Relaxed structures from a DFT study of Zn on Li's site in LiNbO3 (R3c)

They can include metastable forms and reference structures, such as a clean host or a free molecule. Learned potentials proposed many of the starting structures, and made any amorphous part.

A periodic cell (Li15Nb16O48Zn, charge +1), relaxed in r2SCAN:
80
Lattice="-5.1376 -8.8986 0 -10.2753 0 0 -5.1376 -2.9662 -9.2559" pbc="T T T"
Li -12.833 -7.407 -9.243
Li -7.713 -7.403 -9.237
Li -10.27 -2.974 -9.247
Nb -17.927 -10.358 -8.55
Nb -12.887 -10.35 -8.549
Nb -15.413 -5.985 -8.549
Nb -10.274 -5.929 -8.538
O -9.378 -10.579 -7.712
O -14.536 -10.55 -7.667
O -17.282 -8.835 -7.66
O -12.162 -8.836 -7.67
O -14.426 -7.31 -7.658
O -9.279 -7.295 -7.67
O -11.955 -6.114 -7.673
O -6.818 -6.116 -7.677
O -14.746 -4.387 -7.707
O -9.592 -4.386 -7.669
O -11.851 -2.847 -7.669
O -6.709 -2.832 -7.697
Li -15.412 -8.899 -6.891
Li -10.268 -8.905 -6.947
Li -12.843 -4.454 -6.94
Li -7.7 -4.442 -6.948
Nb -12.833 -7.413 -6.223
Nb -7.711 -7.405 -6.226
Nb -10.275 -2.971 -6.225
Nb -5.137 -2.965 -6.222
O -16.095 -10.329 -5.357
O -10.96 -10.322 -5.364
O -13.831 -8.774 -5.358
O -8.7 -8.78 -5.364
O -16.313 -7.593 -5.354
O -13.53 -5.871 -5.363
O -8.396 -5.864 -5.354
O -11.27 -4.336 -5.353
O -6.128 -4.333 -5.363
O -13.735 -3.139 -5.359
O -8.596 -3.139 -5.357
O -11.16 -7.588 -5.347
Li -12.846 -10.374 -4.622
Li -7.699 -10.374 -4.62
Li -15.41 -5.941 -4.62
Li -10.273 -5.928 -4.618
Nb -15.412 -8.897 -3.92
Nb -10.274 -8.886 -3.929
Nb -7.708 -4.456 -3.93
Nb -12.832 -4.448 -3.931
O -11.941 -9.078 -3.044
O -6.814 -9.083 -3.047
O -14.734 -7.356 -3.043
O -9.586 -7.356 -3.032
O -11.853 -5.814 -3.036
O -6.721 -5.805 -3.038
O -9.384 -4.626 -3.042
O -4.246 -4.627 -3.049
O -12.164 -2.915 -3.038
O -7.017 -2.908 -3.048
O -9.281 -1.361 -3.042
O -4.147 -1.362 -3.045
Li -12.85 -7.424 -2.299
Li -7.687 -7.417 -2.303
Li -10.277 -2.958 -2.32
Li -5.135 -2.964 -2.306
Nb -10.274 -5.925 -1.627
Nb -5.113 -5.893 -1.631
Nb -7.686 -1.518 -1.632
Nb -2.609 -1.48 -1.629
O -13.547 -8.849 -0.747
O -8.388 -8.837 -0.73
O -11.27 -7.296 -0.734
O -6.111 -7.309 -0.746
O -13.738 -6.117 -0.725
O -8.597 -6.105 -0.728
O -10.963 -4.379 -0.738
O -5.821 -4.386 -0.73
O -8.698 -2.843 -0.727
O -3.563 -2.845 -0.729
O -6.027 -1.661 -0.727
O -11.167 -1.629 -0.74
Zn -15.409 -8.895 -0.026

A periodic cell (Li15Nb16O48Zn, atomic moments summing to 0.9 μB), relaxed in r2SCAN:
80
Lattice="-5.1376 -8.8986 0 -10.2753 0 0 -5.1376 -2.9662 -9.2559" pbc="T T T"
Li -7.71 -7.413 -9.245
Nb -17.909 -10.39 -8.588
Nb -15.404 -6.03 -8.608
Nb -12.888 -10.337 -8.549
Nb -10.272 -5.924 -8.539
O -14.536 -10.55 -7.666
O -9.384 -10.565 -7.693
O -12.151 -8.836 -7.669
O -14.414 -7.328 -7.662
O -9.288 -7.297 -7.678
O -11.956 -6.116 -7.676
O -6.824 -6.105 -7.666
O -14.783 -4.389 -7.678
O -9.581 -4.39 -7.665
O -11.841 -2.871 -7.671
O -6.72 -2.827 -7.706
O -17.312 -8.859 -7.626
Li -10.25 -8.911 -6.958
Li -12.87 -4.463 -6.972
Li -7.687 -4.439 -6.963
Li -15.423 -8.907 -6.891
Nb -7.673 -7.396 -6.275
Nb -5.101 -2.967 -6.263
Nb -12.846 -7.412 -6.225
Nb -10.286 -2.977 -6.224
O -16.1 -10.329 -5.36
O -10.969 -10.322 -5.361
O -13.833 -8.785 -5.358
O -16.292 -7.593 -5.357
O -13.539 -5.869 -5.368
O -13.719 -3.141 -5.357
O -8.605 -3.135 -5.363
O -8.708 -8.733 -5.33
O -11.174 -7.582 -5.349
O -8.411 -5.867 -5.346
O -11.266 -4.349 -5.349
O -6.133 -4.293 -5.335
Li -7.7 -10.354 -4.64
Li -15.409 -5.927 -4.634
Li -10.27 -5.945 -4.637
Li -7.705 -1.493 -4.635
Nb -10.266 -8.925 -3.983
Nb -7.699 -4.494 -3.979
Nb -15.41 -8.891 -3.92
Nb -12.831 -4.443 -3.928
O -6.817 -9.083 -3.05
O -4.248 -4.631 -3.051
O -4.141 -1.387 -3.053
O -11.953 -9.074 -3.036
O -14.723 -7.359 -3.038
O -9.622 -7.382 -3.003
O -11.865 -5.816 -3.044
O -6.712 -5.825 -3.045
O -9.393 -4.619 -3.032
O -12.154 -2.918 -3.038
O -7.054 -2.928 -3.01
O -9.295 -1.357 -3.042
Li -12.837 -7.433 -2.298
Li -7.696 -7.428 -2.322
Li -5.148 -2.979 -2.325
Li -10.273 -2.947 -2.306
Nb -10.232 -5.926 -1.689
Nb -7.643 -1.51 -1.681
Nb -5.124 -5.897 -1.63
Nb -2.626 -1.482 -1.633
O -11.185 -1.641 -0.753
O -13.547 -8.839 -0.733
O -8.396 -8.841 -0.731
O -11.287 -7.253 -0.702
O -6.114 -7.314 -0.747
O -13.756 -6.104 -0.721
O -8.577 -6.11 -0.732
O -10.974 -4.386 -0.724
O -5.829 -4.386 -0.733
O -3.563 -2.859 -0.731
O -8.71 -2.793 -0.695
O -6.006 -1.66 -0.727
Li -10.278 -8.895 -0.005
Li -7.692 -4.418 -0.007
Zn -10.266 -0.021 -0.045

A periodic cell (Li37Nb38O114Zn, charge +1), relaxed in r2SCAN:
190
Lattice="7.7065 10.3818 4.6279 12.8441 -1.4831 -4.6279 -5.1376 11.8649 -4.6279" pbc="T T T"
O 8.375 8.959 -7.716
O 6.139 10.513 -7.713
O 8.604 11.668 -7.718
Li 5.14 8.905 -6.948
Li 10.274 8.893 -6.943
Li 7.715 13.343 -6.946
Nb 10.288 5.927 -6.225
Nb 2.56 10.372 -6.225
Nb 7.707 10.38 -6.221
Nb 10.273 14.843 -6.224
O 12.159 3.028 -5.361
O 9.283 4.568 -5.356
O 6.813 5.749 -5.361
O 11.958 5.755 -5.354
O 4.454 7.473 -5.365
O 9.592 7.474 -5.37
O 1.574 9.012 -5.356
O 6.714 9.013 -5.373
O 11.852 9.018 -5.365
O -0.887 10.203 -5.359
O 4.246 10.203 -5.368
O 9.387 10.205 -5.372
O 1.885 11.922 -5.357
O 7.021 11.924 -5.373
O 12.166 11.924 -5.363
O 4.142 13.471 -5.362
O 9.283 13.466 -5.37
O 6.814 14.653 -5.363
O 11.952 14.652 -5.355
O 9.588 16.376 -5.356
O 11.849 17.912 -5.36
Li 10.276 2.972 -4.62
Li 2.57 7.411 -4.617
Li 7.708 7.412 -4.622
Li 12.848 7.417 -4.617
Li 0.007 11.861 -4.621
Li 5.136 11.866 -4.622
Li 10.279 11.866 -4.621
Li 7.705 16.316 -4.617
Li 12.84 16.31 -4.62
Nb 10.224 0.033 -3.924
Nb 7.709 4.45 -3.921
Nb 12.85 4.451 -3.914
Nb 0.001 8.892 -3.914
Nb 5.134 8.897 -3.922
Nb 10.279 8.895 -3.921
Nb 2.57 13.345 -3.921
Nb 12.843 13.348 -3.92
Nb -2.511 13.373 -3.925
Nb 7.709 13.351 -3.922
Nb 15.409 17.734 -3.925
Nb 10.271 17.799 -3.914
O 6.13 7.535 -3.053
O 3.459 8.717 -3.05
O 8.6 8.716 -3.054
O 5.82 10.439 -3.053
O 10.96 10.438 -3.053
O 8.701 11.986 -3.053
O 6.031 13.167 -3.053
O 13.732 17.614 -3.051
O 8.579 -0.168 -3.04
O 5.82 1.539 -3.046
O 10.961 1.544 -3.049
O 3.558 3.083 -3.046
O 8.699 3.084 -3.047
O 13.845 3.082 -3.047
O 6.027 4.264 -3.045
O 11.17 4.266 -3.047
O 3.253 5.985 -3.047
O 8.391 5.987 -3.049
O 13.533 5.988 -3.044
O 0.991 7.532 -3.043
O 11.27 7.533 -3.05
O -1.682 8.713 -3.048
O 13.74 8.719 -3.048
O 0.682 10.438 -3.046
O 16.102 10.435 -3.047
O -1.572 11.98 -3.049
O 3.56 11.985 -3.048
O 13.843 11.984 -3.045
O 0.891 13.168 -3.049
O 11.17 13.169 -3.049
O 16.307 13.166 -3.048
O -1.863 14.897 -3.039
O 3.251 14.893 -3.045
O 8.392 14.89 -3.049
O 13.53 14.888 -3.048
O 0.994 16.436 -3.047
O 6.128 16.435 -3.047
O 11.269 16.436 -3.046
O 16.404 16.411 -3.039
O 3.462 17.621 -3.049
O 8.598 17.62 -3.044
O 10.958 19.345 -3.047
Li 7.697 1.492 -2.294
Li 0.002 5.937 -2.306
Li 5.139 5.933 -2.307
Li 10.277 5.932 -2.308
Li 15.408 5.928 -2.305
Li 2.57 10.379 -2.308
Li 7.708 10.38 -2.314
Li 12.844 10.38 -2.307
Li 0.015 14.834 -2.295
Li 5.14 14.828 -2.307
Li 10.275 14.83 -2.307
Li 15.411 14.816 -2.294
Li 7.713 19.275 -2.306
Nb 0.022 3.007 -1.638
Nb 5.142 2.973 -1.618
Nb 10.277 2.967 -1.607
Nb 2.569 7.415 -1.608
Nb 7.705 7.416 -1.612
Nb 12.844 7.415 -1.608
Nb 17.936 7.413 -1.637
Nb 0.003 11.863 -1.606
Nb 5.14 11.865 -1.611
Nb 10.275 11.862 -1.611
Nb 15.406 11.864 -1.618
Nb 2.573 16.307 -1.618
Nb 7.707 16.313 -1.608
Nb 12.842 16.313 -1.607
Nb 5.163 20.722 -1.638
O 1.871 0.047 -0.754
O 19.574 10.491 -0.753
O 1.676 20.607 -0.75
O 4.138 1.593 -0.742
O 1.676 2.785 -0.735
O 6.807 2.787 -0.73
O 4.451 4.501 -0.733
O 9.588 4.508 -0.733
O 1.574 6.051 -0.732
O 6.711 6.052 -0.736
O 11.852 6.052 -0.735
O 4.243 7.234 -0.731
O 9.381 7.236 -0.733
O 14.522 7.235 -0.731
O 1.886 8.955 -0.735
O 7.022 8.956 -0.741
O 12.164 8.955 -0.733
O 17.299 8.956 -0.735
O 4.145 10.503 -0.735
O 9.283 10.5 -0.741
O 14.426 10.501 -0.733
O 1.68 11.69 -0.731
O 6.815 11.687 -0.74
O 11.953 11.684 -0.735
O 17.101 11.684 -0.741
O 4.456 13.408 -0.737
O 9.594 13.404 -0.735
O 14.734 13.4 -0.732
O 11.853 14.946 -0.733
O 1.579 14.958 -0.732
O 6.712 14.954 -0.733
O 4.242 16.141 -0.731
O 9.382 16.136 -0.733
O 1.882 17.868 -0.744
O 7.024 17.857 -0.733
O 4.145 19.401 -0.734
Li 2.569 4.457 0.01
Li 7.702 4.45 0.006
Li 5.14 8.898 -0.002
Li 10.276 8.899 -0.003
Li 15.406 8.893 0.01
Li 7.707 13.347 -0.002
Li 12.847 13.342 0.006
Li 2.574 13.353 0.006
Li 5.147 17.793 0.011
Nb 5.137 5.932 0.702
Nb 10.272 5.92 0.693
Nb 2.563 10.391 0.694
Nb 7.707 10.381 0.693
Nb 12.845 10.38 0.702
Nb 5.139 14.83 0.702
Nb 10.289 14.831 0.693
O 3.462 5.751 1.584
O 5.819 7.471 1.58
O 10.965 7.468 1.576
O 3.556 9.015 1.576
O 8.698 9.02 1.578
O 13.837 9.018 1.585
O 6.033 10.2 1.577
O 11.17 10.198 1.579
O 8.388 11.919 1.578
O 6.132 13.471 1.58
O 8.6 14.656 1.575
O 5.822 16.371 1.584
Li 7.704 7.422 2.301
Li 5.152 11.863 2.312
Li 10.271 11.855 2.314
Zn 7.71 10.383 4.581

A periodic cell (Li37Nb38O114Zn, atomic moments summing to 0.9 μB), relaxed in r2SCAN:
190
Lattice="7.7065 10.3818 4.6279 12.8441 -1.4831 -4.6279 -5.1376 11.8649 -4.6279" pbc="T T T"
O 8.343 8.963 -7.693
O 6.134 10.52 -7.715
O 8.606 11.683 -7.699
Li 5.158 8.899 -6.963
Li 10.258 8.89 -6.966
Li 7.719 13.335 -6.952
Nb 10.294 5.926 -6.234
Nb 2.566 10.367 -6.236
Nb 7.725 10.374 -6.241
Nb 10.282 14.828 -6.241
O 12.159 3.028 -5.37
O 9.295 4.567 -5.356
O 6.822 5.75 -5.363
O 11.967 5.756 -5.362
O 4.454 7.475 -5.358
O 9.596 7.471 -5.375
O 1.586 9.004 -5.362
O 6.717 9.024 -5.365
O 11.861 9.011 -5.367
O -0.861 10.202 -5.364
O 4.248 10.205 -5.372
O 9.395 10.205 -5.373
O 1.888 11.914 -5.365
O 7.021 11.922 -5.377
O 12.166 11.914 -5.371
O 4.146 13.461 -5.369
O 9.29 13.463 -5.371
O 6.818 14.652 -5.365
O 11.957 14.652 -5.362
O 9.594 16.369 -5.364
O 11.852 17.907 -5.369
Li 10.282 2.973 -4.625
Li 2.576 7.408 -4.622
Li 7.712 7.417 -4.629
Li 12.854 7.413 -4.619
Li 0.018 11.859 -4.623
Li 5.145 11.862 -4.63
Li 10.286 11.864 -4.626
Li 7.712 16.312 -4.624
Li 12.841 16.31 -4.617
Nb 15.434 17.712 -3.964
Nb 10.232 0.031 -3.936
Nb 12.854 4.445 -3.926
Nb 7.717 4.452 -3.928
Nb 0.004 8.889 -3.923
Nb 5.142 8.896 -3.934
Nb 10.286 8.891 -3.931
Nb 2.579 13.337 -3.932
Nb 7.71 13.34 -3.938
Nb 12.861 13.349 -3.935
Nb -2.521 13.352 -3.946
Nb 10.277 17.792 -3.926
O 5.826 1.549 -3.054
O 10.964 1.542 -3.06
O 3.563 3.083 -3.056
O 8.701 3.08 -3.056
O 13.847 3.08 -3.055
O 6.036 4.272 -3.052
O 3.261 5.989 -3.053
O 8.402 5.988 -3.05
O 1 7.529 -3.052
O 6.138 7.536 -3.057
O 11.274 7.529 -3.053
O -1.675 8.715 -3.052
O 3.464 8.718 -3.052
O 8.608 8.716 -3.059
O 13.743 8.721 -3.055
O 5.823 10.439 -3.056
O 10.97 10.43 -3.057
O 16.112 10.438 -3.055
O -1.57 11.975 -3.053
O 3.566 11.977 -3.053
O 8.707 11.978 -3.062
O 13.851 11.976 -3.053
O 0.897 13.161 -3.057
O 6.035 13.165 -3.056
O 11.179 13.16 -3.062
O 16.312 13.168 -3.055
O 8.397 14.879 -3.054
O 0.992 16.429 -3.057
O 6.145 16.416 -3.059
O 11.269 16.43 -3.054
O 10.963 19.342 -3.058
O 8.587 -0.166 -3.049
O 11.173 4.269 -3.05
O 13.529 5.983 -3.042
O 0.693 10.431 -3.05
O -1.869 14.89 -3.047
O 3.26 14.88 -3.049
O 13.538 14.878 -3.046
O 16.414 16.402 -3.039
O 3.452 17.618 -3.045
O 8.604 17.619 -3.049
O 13.73 17.61 -3.045
Li 7.699 1.489 -2.3
Li 0.014 5.936 -2.315
Li 5.147 5.935 -2.314
Li 10.284 5.929 -2.305
Li 15.407 5.923 -2.312
Li 2.578 10.376 -2.314
Li 7.712 10.378 -2.321
Li 12.85 10.378 -2.312
Li 0.013 14.827 -2.305
Li 5.148 14.823 -2.314
Li 10.286 14.824 -2.319
Li 15.418 14.814 -2.296
Li 7.716 19.266 -2.31
Nb 5.203 20.736 -1.667
Nb 0.031 3.008 -1.647
Nb 5.151 2.967 -1.629
Nb 10.283 2.963 -1.62
Nb 2.576 7.416 -1.615
Nb 7.712 7.416 -1.615
Nb 12.857 7.415 -1.617
Nb 17.931 7.413 -1.647
Nb 0.002 11.859 -1.619
Nb 5.147 11.863 -1.618
Nb 10.282 11.863 -1.623
Nb 15.415 11.867 -1.627
Nb 2.585 16.31 -1.64
Nb 7.708 16.307 -1.622
Nb 12.865 16.338 -1.631
O 19.586 10.489 -0.757
O 17.111 11.686 -0.752
O 1.659 20.603 -0.758
O 1.865 0.065 -0.737
O 4.146 1.595 -0.743
O 1.68 2.796 -0.737
O 6.814 2.783 -0.736
O 4.458 4.504 -0.744
O 9.576 4.49 -0.734
O 1.582 6.05 -0.74
O 6.719 6.05 -0.744
O 11.856 6.065 -0.724
O 4.252 7.238 -0.741
O 9.388 7.234 -0.737
O 14.532 7.234 -0.739
O 1.887 8.954 -0.74
O 7.026 8.959 -0.749
O 12.163 8.955 -0.73
O 17.296 8.957 -0.744
O 4.151 10.499 -0.741
O 9.292 10.499 -0.746
O 14.438 10.5 -0.74
O 1.684 11.687 -0.736
O 6.824 11.689 -0.748
O 11.962 11.684 -0.746
O 4.46 13.406 -0.743
O 9.599 13.4 -0.745
O 14.742 13.403 -0.741
O 1.577 14.95 -0.742
O 6.716 14.947 -0.738
O 11.855 14.955 -0.746
O 4.249 16.143 -0.737
O 9.386 16.132 -0.743
O 7.032 17.849 -0.735
O 1.873 17.857 -0.736
O 4.129 19.449 -0.692
Li 7.7 4.444 0.003
Li 2.578 4.455 0.006
Li 5.146 8.899 -0.01
Li 10.281 8.892 -0.002
Li 15.408 8.89 0.006
Li 7.715 13.347 -0.009
Li 12.852 13.349 -0.008
Li 2.578 13.355 -0.006
Li 5.152 17.807 -0.003
Nb 5.14 5.928 0.696
Nb 10.274 5.896 0.675
Nb 2.567 10.397 0.683
Nb 7.712 10.38 0.692
Nb 12.855 10.379 0.685
Nb 5.146 14.834 0.694
Nb 10.308 14.836 0.676
O 3.464 5.755 1.574
O 10.934 7.434 1.632
O 5.825 7.471 1.571
O 3.557 9.012 1.567
O 8.7 9.023 1.575
O 13.838 9.015 1.577
O 6.033 10.204 1.567
O 11.176 10.21 1.581
O 8.396 11.919 1.572
O 6.135 13.47 1.572
O 8.611 14.65 1.565
O 5.833 16.37 1.58
Li 7.712 7.429 2.311
Li 5.158 11.863 2.299
Li 10.277 11.854 2.313
Zn 7.713 10.362 4.572

A periodic cell (Li15Nb16O48Zn, charge +1), relaxed in HSE06:
80
Lattice="-5.1376 -8.8986 0 -10.2753 0 0 -5.1376 -2.9662 -9.2559" pbc="T T T"
Nb -17.931 -10.358 -8.542
Nb -12.883 -10.349 -8.541
Nb -15.416 -5.981 -8.542
Nb -10.273 -5.929 -8.529
O -14.49 -10.586 -7.662
O -9.34 -10.617 -7.707
O -17.334 -8.856 -7.655
O -12.212 -8.856 -7.666
O -14.418 -7.253 -7.656
O -9.269 -7.241 -7.665
O -11.913 -6.152 -7.668
O -6.775 -6.153 -7.672
O -14.795 -4.403 -7.7
O -9.642 -4.405 -7.663
O -11.84 -2.792 -7.665
O -6.697 -2.781 -7.695
Li -10.267 -8.904 -6.973
Li -12.841 -4.454 -6.967
Li -7.7 -4.443 -6.974
Li -15.41 -8.899 -6.917
Nb -12.834 -7.41 -6.214
Nb -7.713 -7.405 -6.216
Nb -10.277 -2.972 -6.215
Nb -5.138 -2.961 -6.209
O -16.045 -10.345 -5.354
O -10.908 -10.34 -5.357
O -13.843 -8.722 -5.353
O -8.712 -8.725 -5.356
O -13.477 -5.888 -5.355
O -6.139 -4.277 -5.357
O -16.353 -7.626 -5.347
O -11.203 -7.624 -5.336
O -8.344 -5.883 -5.345
O -11.282 -4.282 -5.344
O -13.779 -3.176 -5.349
O -8.64 -3.176 -5.348
Li -17.974 -10.372 -4.649
Li -12.846 -10.375 -4.65
Li -15.408 -5.939 -4.649
Li -10.272 -5.927 -4.645
Nb -15.41 -8.896 -3.918
Nb -10.275 -8.886 -3.917
Nb -7.708 -4.455 -3.92
Nb -12.831 -4.447 -3.918
O -11.902 -9.118 -3.038
O -6.769 -9.117 -3.043
O -14.783 -7.377 -3.038
O -9.639 -7.375 -3.026
O -11.841 -5.759 -3.028
O -6.708 -5.751 -3.031
O -9.343 -4.666 -3.032
O -4.206 -4.669 -3.039
O -12.215 -2.932 -3.032
O -7.071 -2.924 -3.036
O -9.274 -1.307 -3.036
O -4.132 -1.31 -3.035
Li -12.848 -7.425 -2.328
Li -7.686 -7.417 -2.331
Li -10.277 -2.958 -2.345
Li -5.135 -2.965 -2.335
Nb -10.275 -5.928 -1.617
Nb -5.111 -5.895 -1.623
Nb -7.69 -1.519 -1.625
Nb -2.608 -1.473 -1.623
O -13.505 -8.868 -0.743
O -8.34 -8.854 -0.727
O -6.117 -7.263 -0.742
O -11.285 -7.242 -0.725
O -13.781 -6.145 -0.722
O -8.64 -6.145 -0.718
O -10.906 -4.4 -0.729
O -5.767 -4.408 -0.728
O -8.707 -2.793 -0.725
O -3.573 -2.787 -0.728
O -11.204 -1.656 -0.733
O -6.075 -1.697 -0.722
Zn -15.408 -8.893 -0.053
Li -7.69 -4.442 -0.015
Li -2.575 -4.431 -0.009
Li -5.136 -0.01 -0.019

A periodic cell (Li15Nb16O48Zn, net moment 1 μB), relaxed in HSE06:
80
Lattice="-5.1376 -8.8986 0 -10.2753 0 0 -5.1376 -2.9662 -9.2559" pbc="T T T"
Nb -17.914 -10.387 -8.583
Nb -15.402 -6.019 -8.603
Nb -12.885 -10.343 -8.547
Nb -10.275 -5.926 -8.536
O -14.491 -10.584 -7.662
O -9.342 -10.601 -7.687
O -12.202 -8.859 -7.664
O -14.408 -7.268 -7.658
O -9.28 -7.243 -7.674
O -11.913 -6.15 -7.671
O -6.78 -6.149 -7.655
O -14.833 -4.405 -7.668
O -9.632 -4.412 -7.661
O -11.833 -2.814 -7.665
O -6.713 -2.778 -7.703
O -17.366 -8.879 -7.62
Li -10.248 -8.911 -6.985
Li -12.87 -4.463 -6.998
Li -7.684 -4.444 -6.989
Li -15.423 -8.906 -6.918
Nb -7.677 -7.397 -6.267
Nb -5.105 -2.971 -6.265
Nb -12.846 -7.411 -6.223
Nb -10.283 -2.975 -6.22
O -16.053 -10.35 -5.358
O -10.911 -10.343 -5.355
O -13.841 -8.732 -5.355
O -16.338 -7.625 -5.352
O -13.487 -5.89 -5.362
O -13.767 -3.174 -5.351
O -8.648 -3.17 -5.355
O -8.723 -8.677 -5.319
O -11.218 -7.617 -5.339
O -8.353 -5.885 -5.335
O -11.274 -4.294 -5.342
O -6.143 -4.236 -5.329
Li -17.977 -10.351 -4.666
Li -15.408 -5.925 -4.661
Li -10.266 -5.945 -4.662
Li -7.7 -1.494 -4.663
Nb -10.262 -8.918 -3.971
Nb -7.699 -4.491 -3.969
Nb -15.412 -8.892 -3.921
Nb -12.831 -4.444 -3.921
O -11.909 -9.118 -3.028
O -6.773 -9.114 -3.047
O -14.771 -7.383 -3.035
O -9.678 -7.401 -2.99
O -11.855 -5.763 -3.036
O -6.701 -5.77 -3.038
O -9.35 -4.664 -3.019
O -4.208 -4.667 -3.044
O -12.205 -2.937 -3.033
O -7.111 -2.944 -2.995
O -9.288 -1.304 -3.039
O -4.13 -1.332 -3.044
Li -5.15 -2.98 -2.352
Li -12.833 -7.438 -2.324
Li -7.697 -7.426 -2.347
Li -10.27 -2.95 -2.331
Nb -10.233 -5.927 -1.676
Nb -7.649 -1.517 -1.674
Nb -5.119 -5.9 -1.624
Nb -2.621 -1.476 -1.63
O -13.512 -8.858 -0.729
O -8.352 -8.865 -0.732
O -6.114 -7.28 -0.743
O -11.306 -7.198 -0.685
O -13.797 -6.132 -0.718
O -8.621 -6.148 -0.721
O -10.913 -4.397 -0.709
O -5.779 -4.411 -0.732
O -3.571 -2.8 -0.729
O -8.72 -2.74 -0.689
O -11.216 -1.655 -0.747
O -6.055 -1.694 -0.721
Zn -10.259 -0.02 -0.052
Li -10.281 -8.893 -0.031
Li -12.842 -4.442 -0.018
Li -7.69 -4.418 -0.033

A periodic cell (Li15Nb16O48Zn, net moment 1 μB), relaxed in HSE06:
80
Lattice="-5.1376 -8.8986 0 -10.2753 0 0 -5.1376 -2.9662 -9.2559" pbc="T T T"
Li -7.707 -7.39 -9.237
Nb -17.921 -10.363 -8.552
Nb -15.41 -6.032 -8.611
Nb -12.882 -10.34 -8.54
Nb -10.279 -5.927 -8.533
O -14.492 -10.582 -7.659
O -9.331 -10.588 -7.707
O -12.204 -8.849 -7.67
O -14.401 -7.262 -7.653
O -9.293 -7.243 -7.669
O -11.919 -6.138 -7.67
O -9.64 -4.405 -7.661
O -14.836 -4.339 -7.66
O -11.84 -2.805 -7.659
O -6.723 -2.77 -7.682
O -17.328 -8.868 -7.646
O -6.827 -6.153 -7.613
Li -10.251 -8.912 -6.955
Li -7.688 -4.456 -6.972
Li -12.892 -4.449 -7
Li -15.406 -8.886 -6.916
Nb -7.675 -7.352 -6.264
Nb -12.846 -7.404 -6.224
Nb -10.28 -2.971 -6.217
Nb -5.113 -3 -6.236
O -16.049 -10.346 -5.351
O -10.899 -10.336 -5.379
O -13.843 -8.724 -5.354
O -8.722 -8.689 -5.354
O -13.488 -5.884 -5.356
O -16.343 -7.627 -5.34
O -11.218 -7.608 -5.344
O -8.363 -5.874 -5.311
O -11.275 -4.285 -5.339
O -6.139 -4.266 -5.328
O -13.766 -3.172 -5.332
O -8.646 -3.17 -5.346
Li -12.82 -10.375 -4.656
Li -7.709 -10.343 -4.67
Li -15.41 -5.936 -4.648
Li -10.27 -5.938 -4.636
Nb -10.25 -8.904 -3.973
Nb -15.409 -8.893 -3.917
Nb -7.713 -4.472 -3.931
Nb -12.831 -4.44 -3.921
O -11.888 -9.114 -3.061
O -6.768 -9.114 -3.042
O -14.774 -7.376 -3.035
O -9.649 -7.389 -3.029
O -11.844 -5.768 -3.043
O -6.706 -5.757 -3.024
O -9.347 -4.654 -3.019
O -4.201 -4.669 -3.034
O -12.201 -2.939 -3.028
O -7.084 -2.931 -3.024
O -9.275 -1.306 -3.04
O -4.118 -1.321 -3.044
Li -12.833 -7.444 -2.331
Li -7.699 -7.419 -2.341
Li -10.268 -2.953 -2.343
Li -5.139 -2.966 -2.344
Nb -7.665 -1.512 -1.652
Nb -10.272 -5.939 -1.643
Nb -5.111 -5.905 -1.614
Nb -2.616 -1.476 -1.629
O -13.508 -8.856 -0.753
O -8.344 -8.861 -0.728
O -11.298 -7.255 -0.719
O -6.102 -7.283 -0.731
O -8.636 -6.151 -0.724
O -13.779 -6.127 -0.717
O -10.925 -4.427 -0.731
O -5.775 -4.412 -0.727
O -3.569 -2.796 -0.726
O -8.678 -2.746 -0.701
O -11.206 -1.666 -0.747
O -6.048 -1.692 -0.732
Li -10.282 -8.904 -0.025
Li -7.697 -4.434 -0.018
Zn -10.249 -0.033 -0.019

A periodic cell (Li15Nb16O48Zn, charge +1), relaxed in DD-RSH-CAM:
80
Lattice="-5.1376 -8.8986 0 -10.2753 0 0 -5.1376 -2.9662 -9.2559" pbc="T T T"
Nb -17.932 -10.358 -8.543
Nb -12.882 -10.349 -8.542
Nb -15.416 -5.979 -8.543
Nb -10.272 -5.929 -8.529
O -14.474 -10.602 -7.66
O -9.329 -10.634 -7.709
O -17.355 -8.862 -7.654
O -12.233 -8.86 -7.664
O -14.412 -7.232 -7.655
O -9.263 -7.221 -7.663
O -11.898 -6.167 -7.666
O -6.76 -6.169 -7.671
O -14.815 -4.404 -7.703
O -9.663 -4.409 -7.661
O -11.834 -2.771 -7.664
O -6.688 -2.763 -7.698
Li -10.266 -8.904 -6.981
Li -12.842 -4.453 -6.975
Li -7.7 -4.442 -6.982
Li -15.41 -8.899 -6.926
Nb -12.835 -7.41 -6.214
Nb -7.713 -7.406 -6.216
Nb -10.276 -2.972 -6.214
Nb -5.138 -2.961 -6.208
O -16.025 -10.349 -5.352
O -10.888 -10.344 -5.354
O -13.849 -8.703 -5.352
O -8.719 -8.704 -5.352
O -13.456 -5.892 -5.352
O -6.145 -4.256 -5.354
O -16.366 -7.641 -5.347
O -11.218 -7.64 -5.333
O -8.322 -5.888 -5.342
O -11.289 -4.262 -5.34
O -13.793 -3.192 -5.347
O -8.655 -3.193 -5.345
Li -17.974 -10.372 -4.657
Li -12.847 -10.376 -4.658
Li -15.408 -5.939 -4.657
Li -10.272 -5.927 -4.654
Nb -15.41 -8.897 -3.921
Nb -10.275 -8.886 -3.914
Nb -7.708 -4.455 -3.918
Nb -12.831 -4.447 -3.915
O -11.889 -9.134 -3.035
O -6.753 -9.131 -3.04
O -14.804 -7.383 -3.035
O -9.66 -7.379 -3.023
O -11.834 -5.739 -3.025
O -6.701 -5.732 -3.028
O -9.329 -4.682 -3.029
O -4.192 -4.686 -3.034
O -12.235 -2.935 -3.029
O -7.093 -2.927 -3.031
O -9.269 -1.286 -3.033
O -4.124 -1.289 -3.03
Li -10.278 -2.957 -2.353
Li -12.848 -7.426 -2.335
Li -7.686 -7.416 -2.339
Li -5.135 -2.964 -2.343
Nb -10.275 -5.929 -1.616
Nb -5.112 -5.898 -1.622
Nb -7.692 -1.517 -1.623
Nb -2.605 -1.472 -1.621
O -13.497 -8.872 -0.74
O -8.32 -8.859 -0.725
O -6.118 -7.254 -0.739
O -11.293 -7.221 -0.722
O -13.795 -6.16 -0.721
O -8.654 -6.161 -0.715
O -10.885 -4.405 -0.725
O -5.745 -4.415 -0.725
O -8.713 -2.773 -0.723
O -3.578 -2.766 -0.726
O -11.211 -1.662 -0.731
O -6.09 -1.713 -0.72
Zn -15.409 -8.893 -0.05
Li -7.689 -4.442 -0.024
Li -2.575 -4.43 -0.018
Li -5.137 -0.01 -0.027
